Relaxed structures: TaWMo2N4

One point defect at a time was put into TaWMo2N4: Ta vacancy; H interstitial. The perfect cell has 32 atoms. Its lattice was held, and the atoms relaxed.

TaWMo2N4 (P-3m1), relaxed in r2SCAN+D3(BJ):
{"group": "P-3m1", "cell": {"a": 2.844, "c": 11.528}, "sites": [["Mo", "2c", 0, 0, 0.2482], ["N", "2d", "1/3", "2/3", 0.128], ["N", "2d", "1/3", "2/3", 0.3681], ["Ta", "1b", 0, 0, 0.5], ["W", "1a", 0, 0, 0]]}

A neutral Ta vacancy in TaWMo2N4 (P-3m1), 32-atom cell, relaxed in r2SCAN:
{"group": "P-3m1", "cell": {"a": 5.708, "c": 11.557}, "sites": [["Mo", "2c", 0, 0, 0.256], ["Mo", "6i", 0.0047, 0.5024, 0.7495], ["N", "2d", "1/3", "2/3", 0.1289], ["N", "2d", "1/3", "2/3", 0.3695], ["N", "6i", 0.1666, 0.3332, 0.8708], ["N", "6i", 0.1688, 0.3375, 0.6314], ["Ta", "3f", 0, 0.5, 0.5], ["W", "1a", 0, 0, 0], ["W", "3e", 0, 0.5, 0]]}

A neutral Ta vacancy in TaWMo2N4 (P-3m1), 32-atom cell, relaxed in PBEsol:
{"group": "P-3m1", "cell": {"a": 5.686, "c": 11.471}, "sites": [["Mo", "2c", 0, 0, 0.2555], ["Mo", "6i", 0.0047, 0.5024, 0.7498], ["N", "2d", "1/3", "2/3", 0.1282], ["N", "2d", "1/3", "2/3", 0.37], ["N", "6i", 0.1665, 0.3331, 0.8717], ["N", "6i", 0.1686, 0.3372, 0.6315], ["Ta", "3f", 0, 0.5, 0.5], ["W", "1a", 0, 0, 0], ["W", "3e", 0, 0.5, 0]]}

A neutral Ta vacancy in TaWMo2N4 (P-3m1), 32-atom cell, relaxed in r2SCAN+D3(BJ):
{"group": "P-3m1", "cell": {"a": 5.688, "c": 11.528}, "sites": [["Mo", "2c", 0, 0, 0.256], ["Mo", "6i", 0.0046, 0.5023, 0.7495], ["N", "2d", "1/3", "2/3", 0.1289], ["N", "2d", "1/3", "2/3", 0.3695], ["N", "6i", 0.1665, 0.3331, 0.8708], ["N", "6i", 0.1685, 0.337, 0.6311], ["Ta", "3f", 0, 0.5, 0.5], ["W", "1a", 0, 0, 0], ["W", "3e", 0, 0.5, 0]]}

A neutral H interstitial in TaWMo2N4 (P-3m1), 32-atom cell, relaxed in r2SCAN:
{"group": "P3m1", "cell": {"a": 5.708, "c": 11.557}, "sites": [["H", "1a", 0, 0, 0.4501], ["Mo", "1b", "1/3", "2/3", 0.2444], ["Mo", "1b", "1/3", "2/3", 0.751], ["Mo", "3d", 0.3335, 0.1668, 0.2476], ["Mo", "3d", 0.3341, 0.167, 0.7532], ["N", "1a", 0, 0, 0.6375], ["N", "1a", 0, 0, 0.874], ["N", "1c", "2/3", "1/3", 0.1284], ["N", "1c", "2/3", "1/3", 0.3685], ["N", "3d", 0.0008, 0.5004, 0.8717], ["N", "3d", 0.1658, 0.3316, 0.126], ["N", "3d", 0.1714, 0.3428, 0.362], ["N", "3d", 0.5005, 0.0011, 0.6321], ["Ta", "1b", "1/3", "2/3", 0.4985], ["Ta", "3d", 0.3403, 0.1702, 0.5018], ["W", "1b", "1/3", "2/3", 0.9989], ["W", "3d", 0.3348, 0.1674, 0]]}

A neutral H interstitial in TaWMo2N4 (P-3m1), 32-atom cell, relaxed in PBEsol:
{"group": "P3m1", "cell": {"a": 5.686, "c": 11.471}, "sites": [["H", "1a", 0, 0, 0.4454], ["Mo", "1b", "1/3", "2/3", 0.2448], ["Mo", "1b", "1/3", "2/3", 0.7512], ["Mo", "3d", 0.3336, 0.1668, 0.2478], ["Mo", "3d", 0.3342, 0.1671, 0.7532], ["N", "1a", 0, 0, 0.6361], ["N", "1a", 0, 0, 0.8741], ["N", "1c", "2/3", "1/3", 0.1277], ["N", "1c", "2/3", "1/3", 0.369], ["N", "3d", 0.0008, 0.5004, 0.8723], ["N", "3d", 0.1658, 0.3315, 0.1257], ["N", "3d", 0.1714, 0.3427, 0.3633], ["N", "3d", 0.5004, 0.0008, 0.6317], ["Ta", "1b", "1/3", "2/3", 0.4985], ["Ta", "3d", 0.3394, 0.1697, 0.5019], ["W", "1b", "1/3", "2/3", 0.9991], ["W", "3d", 0.3344, 0.1672, 0.0002]]}

A neutral H interstitial in TaWMo2N4 (P-3m1), 32-atom cell, relaxed in r2SCAN+D3(BJ):
{"group": "P3m1", "cell": {"a": 5.688, "c": 11.528}, "sites": [["H", "1a", 0, 0, 0.4496], ["Mo", "1b", "1/3", "2/3", 0.2446], ["Mo", "1b", "1/3", "2/3", 0.7511], ["Mo", "3d", 0.3336, 0.1668, 0.2476], ["Mo", "3d", 0.3341, 0.167, 0.7531], ["N", "1a", 0, 0, 0.6371], ["N", "1a", 0, 0, 0.8738], ["N", "1c", "2/3", "1/3", 0.1282], ["N", "1c", "2/3", "1/3", 0.3684], ["N", "3d", 0.0008, 0.5004, 0.8717], ["N", "3d", 0.1658, 0.3316, 0.1261], ["N", "3d", 0.1714, 0.3427, 0.3623], ["N", "3d", 0.5005, 0.001, 0.6321], ["Ta", "1b", "1/3", "2/3", 0.4985], ["Ta", "3d", 0.3402, 0.1701, 0.5017], ["W", "1b", "1/3", "2/3", 0.9989], ["W", "3d", 0.3345, 0.1673, 0]]}
